Computed properties of ScAg5 (F-43m)

This crystal was built from ScCu5 (F-43m) by replacing Cu by Ag.

r2SCAN: meta-GGA DFT, gave the structure
HSE06: hybrid DFT, relaxed for itself
PBEsol: plane-wave DFT, relaxed for itself
SevenNet-0: machine-learned potential, relaxed for itself

Computing times, on virtual CPUs of a shared AMD EPYC server
Method | k-points | One run
r2SCAN | 10×10×10 | 42 s on 1 CPU
PBEsol | 10×10×10 | 28 s on 1 CPU
HSE06 | 8×8×8 | 42 s on 8 CPUs
SevenNet-0 | n/a | under 1 s on 1 CPU
One run is the wall time to compute the 6-atom cell from scratch, at fixed geometry with those k-points, plus any analysis of its bands, orbitals and charges, which differs between methods.

A machine-learned potential finds that this structure, once disturbed, distorts and gains at least 64 meV per atom. HSE06 tends to make a metal's bands too wide and its moments too large, so a GGA is often nearer to measurement. The density of states is a broadened average over interpolated bands, and can be 20% or more from the value at the Fermi level itself. A review of the runs doubts the density of states from HSE06, as the k-mesh, or the interpolation on it, may be too coarse.

Cubic, F-43m (No. 216), with a = 7.647 Å
Sc 4a (0, 0, 0)
Ag 4c (1/4, 1/4, 1/4), 16e (0.125, 0.125, 0.625)

Formation energy (eV/atom): r2SCAN gives −0.043, HSE06 gives −0.041, PBEsol gives −0.070, SevenNet-0 gives −0.101
Volume per atom (Å³): r2SCAN gives 18.64, HSE06 gives 19.05, PBEsol gives 18.08, SevenNet-0 gives 19.33
Bulk modulus (GPa): HSE06 gives 87, PBEsol gives 107, SevenNet-0 gives 90
Density of states at E_F (states/eV per atom): r2SCAN gives 0.61, HSE06 gives 0.53, PBEsol gives 0.61
Shear modulus (GPa): HSE06 gives 30, PBEsol gives 33, SevenNet-0 gives 21
Debye temperature from elasticity (K): HSE06 gives 235, PBEsol gives 246, SevenNet-0 gives 198
Highest phonon at Γ (cm⁻¹): r2SCAN gives 275, HSE06 gives 264, PBEsol gives 289, SevenNet-0 gives 287

It has no band gap in r2SCAN, and the states at the Fermi level are mainly Sc d and Ag s. It has none in HSE06 either.

At 0 K, r2SCAN finds a vibration that is very soft or unstable.